Triclinic PbAg2SiS3Se from first principles

This crystal was modelled from BaAg2SiS3Se (P1) by replacing Ba by Pb.

How was it computed?
The DFT code relaxed the cell in r2SCAN, with the DFT code's soft PAW datasets, plane waves to 500 eV, Gaussian smearing of 0.02 eV. A copy was also relaxed with the hybrid HSE06 and PBEsol.

Computing times, on virtual CPUs of a shared AMD EPYC server
Method | k-points | One run
r2SCAN | 5×5×6 | 3 min on 1 CPU
PBEsol | 5×5×6 | 87 s on 1 CPU
r2SCAN+SOC | 5×5×6 | 2.7 min on 2 CPUs
HSE06 | 3×3×3 | 86 s on 1 CPU
HISS | 3×3×3 | 1.7 min on 1 CPU
One run is the wall time to compute the 8-atom cell from scratch, at fixed geometry with those k-points, plus any analysis of its bands, orbitals and charges, which differs between methods. Semilocal runs correct the energies, forces and stresses of HSE06 and HISS for a coarse k-mesh, and a single run's time leaves them out.

Spin-orbit coupling is left out of the properties listed below, though the crystal holds Pb. The formation energy's elemental references include the S8 molecule. The HSE06 k-mesh is coarse, which can put its gap about 0.05 eV off.

Where are the atoms?
The crystal is triclinic (P1). Its primitive cell in extended XYZ format, in Å:
8
Lattice="-1.099 6.1084 -0.0501 6.3709 0.0137 -0.0242 -2.4591 -3.0567 -4.7373" pbc="T T T"
Si -0.657 2.721 -2.557
S 0.059 -1.29 -2.431
S 1.453 2.357 -2.437
S -1.472 1.919 -4.355
Se 4.652 1.838 -0.772
Ag 2.7 3.105 -4.656
Ag -0.717 -0.551 -4.658
Pb 2.732 -0.214 -2.32

What does the calculation predict?
Property | r2SCAN | HSE06 | PBEsol
Band gap (eV) | 1.21 | 2.11 | 0.76
Formation energy (eV/atom) | −0.520 | −0.492 | −0.410
Volume per atom (Å³) | 23.23 | 23.72 | 22.11
Bulk modulus (GPa) | n/a | n/a | 41
Harmonic-mean electron mass (m_e) | 0.528 | n/a | 0.498
Harmonic-mean hole mass (m_e) | 0.56 | n/a | 0.53

In r2SCAN the gap is indirect; the valence edge is mainly S p and Ag d.

What is known of its stability?
At 0 K, r2SCAN finds no imaginary vibration at the zone centre.